Relaxed structures: BaTeSe2

Biaxial strain was applied to BaTeSe2 in the (001) plane. Positive strain is tensile. Indices refer to the conventional cell of the ordered crystal (P4mm). The atoms and the rest of the lattice relaxed, so that the only stress is the imposed one.

BaTeSe2 (P4mm), relaxed in LAK (VASP):
{"group": "P4mm", "cell": {"a": 5.479, "c": 4.423}, "sites": [["Ba", "1a", 0, 0, 0.0067], ["Se", "2c", 0, 0.5, 0.497], ["Te", "1b", 0.5, 0.5, 0.6441]]}

BaTeSe2 (P4mm), relaxed in WC (SIESTA):
{"group": "P4mm", "cell": {"a": 5.402, "c": 4.226}, "sites": [["Ba", "1a", 0, 0, 0.9974], ["Se", "2c", 0, 0.5, 0.4908], ["Te", "1b", 0.5, 0.5, 0.6659]]}

BaTeSe2 (P4mm), -2% biaxial strain in the (001) plane, relaxed in r2SCAN (our DFT code):
{"group": "P4mm", "cell": {"a": 5.305, "c": 4.384}, "sites": [["Ba", "1a", 0, 0, 0.0018], ["Se", "2c", 0, 0.5, 0.4952], ["Te", "1b", 0.5, 0.5, 0.6525]]}

BaTeSe2 (P4mm), -2% biaxial strain in the (001) plane, relaxed in PBEsol (our DFT code):
{"group": "P4mm", "cell": {"a": 5.24, "c": 4.277}, "sites": [["Ba", "1a", 0, 0, 0.9982], ["Se", "2c", 0, 0.5, 0.492], ["Te", "1b", 0.5, 0.5, 0.6626]]}

BaTeSe2 (P4mm), -2% biaxial strain in the (001) plane, relaxed in BEEF-vdW (VASP):
{"group": "P4mm", "cell": {"a": 5.367, "c": 4.408}, "sites": [["Ba", "1a", 0, 0, 0.0011], ["Se", "2c", 0, 0.5, 0.4937], ["Te", "1b", 0.5, 0.5, 0.6563]]}

BaTeSe2 (P4mm), -2% biaxial strain in the (001) plane, relaxed in LAK (VASP):
{"group": "P4mm", "cell": {"a": 5.369, "c": 4.459}, "sites": [["Ba", "1a", 0, 0, 0.0055], ["Se", "2c", 0, 0.5, 0.4957], ["Te", "1b", 0.5, 0.5, 0.6479]]}

BaTeSe2 (P4mm), -2% biaxial strain in the (001) plane, relaxed in WC (SIESTA):
{"group": "P4mm", "cell": {"a": 5.294, "c": 4.262}, "sites": [["Ba", "1a", 0, 0, 0.9958], ["Se", "2c", 0, 0.5, 0.4891], ["Te", "1b", 0.5, 0.5, 0.6708]]}

BaTeSe2 (P4mm), -1% biaxial strain in the (001) plane, relaxed in r2SCAN (our DFT code):
{"group": "P4mm", "cell": {"a": 5.359, "c": 4.366}, "sites": [["Ba", "1a", 0, 0, 0.0025], ["Se", "2c", 0, 0.5, 0.496], ["Te", "1b", 0.5, 0.5, 0.6504]]}

BaTeSe2 (P4mm), -1% biaxial strain in the (001) plane, relaxed in PBEsol (our DFT code):
{"group": "P4mm", "cell": {"a": 5.293, "c": 4.26}, "sites": [["Ba", "1a", 0, 0, 0.9989], ["Se", "2c", 0, 0.5, 0.493], ["Te", "1b", 0.5, 0.5, 0.66]]}

BaTeSe2 (P4mm), -1% biaxial strain in the (001) plane, relaxed in BEEF-vdW (VASP):
{"group": "P4mm", "cell": {"a": 5.422, "c": 4.392}, "sites": [["Ba", "1a", 0, 0, 0.0017], ["Se", "2c", 0, 0.5, 0.4945], ["Te", "1b", 0.5, 0.5, 0.6542]]}

BaTeSe2 (P4mm), -1% biaxial strain in the (001) plane, relaxed in LAK (VASP):
{"group": "P4mm", "cell": {"a": 5.424, "c": 4.44}, "sites": [["Ba", "1a", 0, 0, 0.0059], ["Se", "2c", 0, 0.5, 0.4965], ["Te", "1b", 0.5, 0.5, 0.6459]]}

BaTeSe2 (P4mm), -1% biaxial strain in the (001) plane, relaxed in WC (SIESTA):
{"group": "P4mm", "cell": {"a": 5.348, "c": 4.244}, "sites": [["Ba", "1a", 0, 0, 0.9966], ["Se", "2c", 0, 0.5, 0.49], ["Te", "1b", 0.5, 0.5, 0.6682]]}

BaTeSe2 (P4mm), +1% biaxial strain in the (001) plane, relaxed in r2SCAN (our DFT code):
{"group": "P4mm", "cell": {"a": 5.467, "c": 4.335}, "sites": [["Ba", "1a", 0, 0, 0.0035], ["Se", "2c", 0, 0.5, 0.4974], ["Te", "1b", 0.5, 0.5, 0.6466]]}

BaTeSe2 (P4mm), +1% biaxial strain in the (001) plane, relaxed in PBEsol (our DFT code):
{"group": "P4mm", "cell": {"a": 5.4, "c": 4.228}, "sites": [["Ba", "1a", 0, 0, 0.0003], ["Se", "2c", 0, 0.5, 0.4946], ["Te", "1b", 0.5, 0.5, 0.6553]]}

BaTeSe2 (P4mm), +1% biaxial strain in the (001) plane, relaxed in BEEF-vdW (VASP):
{"group": "P4mm", "cell": {"a": 5.532, "c": 4.363}, "sites": [["Ba", "1a", 0, 0, 0.003], ["Se", "2c", 0, 0.5, 0.4958], ["Te", "1b", 0.5, 0.5, 0.6502]]}

BaTeSe2 (P4mm), +1% biaxial strain in the (001) plane, relaxed in LAK (VASP):
{"group": "P4mm", "cell": {"a": 5.534, "c": 4.406}, "sites": [["Ba", "1a", 0, 0, 0.0073], ["Se", "2c", 0, 0.5, 0.4976], ["Te", "1b", 0.5, 0.5, 0.6423]]}

BaTeSe2 (P4mm), +1% biaxial strain in the (001) plane, relaxed in WC (SIESTA):
{"group": "P4mm", "cell": {"a": 5.456, "c": 4.21}, "sites": [["Ba", "1a", 0, 0, 0.9983], ["Se", "2c", 0, 0.5, 0.4916], ["Te", "1b", 0.5, 0.5, 0.6633]]}

BaTeSe2 (P4mm), +2% biaxial strain in the (001) plane, relaxed in r2SCAN (our DFT code):
{"group": "P4mm", "cell": {"a": 5.521, "c": 4.32}, "sites": [["Ba", "1a", 0, 0, 0.004], ["Se", "2c", 0, 0.5, 0.498], ["Te", "1b", 0.5, 0.5, 0.6449]]}

BaTeSe2 (P4mm), +2% biaxial strain in the (001) plane, relaxed in PBEsol (our DFT code):
{"group": "P4mm", "cell": {"a": 5.454, "c": 4.212}, "sites": [["Ba", "1a", 0, 0, 0.0008], ["Se", "2c", 0, 0.5, 0.4953], ["Te", "1b", 0.5, 0.5, 0.6533]]}

BaTeSe2 (P4mm), +2% biaxial strain in the (001) plane, relaxed in BEEF-vdW (VASP):
{"group": "P4mm", "cell": {"a": 5.586, "c": 4.35}, "sites": [["Ba", "1a", 0, 0, 0.0036], ["Se", "2c", 0, 0.5, 0.4964], ["Te", "1b", 0.5, 0.5, 0.6484]]}

BaTeSe2 (P4mm), +2% biaxial strain in the (001) plane, relaxed in LAK (VASP):
{"group": "P4mm", "cell": {"a": 5.589, "c": 4.39}, "sites": [["Ba", "1a", 0, 0, 0.0073], ["Se", "2c", 0, 0.5, 0.4983], ["Te", "1b", 0.5, 0.5, 0.6409]]}

BaTeSe2 (P4mm), +2% biaxial strain in the (001) plane, relaxed in WC (SIESTA):
{"group": "P4mm", "cell": {"a": 5.51, "c": 4.194}, "sites": [["Ba", "1a", 0, 0, 0.9989], ["Se", "2c", 0, 0.5, 0.4925], ["Te", "1b", 0.5, 0.5, 0.6608]]}

BaTeSe2 (P4mm), +2% biaxial strain in the (001) plane, other dimensions held, relaxed in r2SCAN (our DFT code):
{"group": "P4mm", "cell": {"a": 5.521, "c": 4.35}, "sites": [["Ba", "1a", 0, 0, 0.0042], ["Se", "2c", 0, 0.5, 0.4983], ["Te", "1b", 0.5, 0.5, 0.644]]}

BaTeSe2 (P4mm), +2% biaxial strain in the (001) plane, other dimensions held, relaxed in PBEsol (our DFT code):
{"group": "P4mm", "cell": {"a": 5.454, "c": 4.243}, "sites": [["Ba", "1a", 0, 0, 0.0012], ["Se", "2c", 0, 0.5, 0.4957], ["Te", "1b", 0.5, 0.5, 0.6522]]}

BaTeSe2 (P4mm), +2% biaxial strain in the (001) plane, other dimensions held, relaxed in BEEF-vdW (VASP):
{"group": "P4mm", "cell": {"a": 5.586, "c": 4.376}, "sites": [["Ba", "1a", 0, 0, 0.0038], ["Se", "2c", 0, 0.5, 0.4966], ["Te", "1b", 0.5, 0.5, 0.6477]]}

BaTeSe2 (P4mm), +2% biaxial strain in the (001) plane, other dimensions held, relaxed in LAK (VASP):
{"group": "P4mm", "cell": {"a": 5.589, "c": 4.423}, "sites": [["Ba", "1a", 0, 0, 0.0076], ["Se", "2c", 0, 0.5, 0.4986], ["Te", "1b", 0.5, 0.5, 0.6401]]}

BaTeSe2 (P4mm), +2% biaxial strain in the (001) plane, other dimensions held, relaxed in WC (SIESTA):
{"group": "P4mm", "cell": {"a": 5.51, "c": 4.226}, "sites": [["Ba", "1a", 0, 0, 0.9994], ["Se", "2c", 0, 0.5, 0.4928], ["Te", "1b", 0.5, 0.5, 0.6598]]}
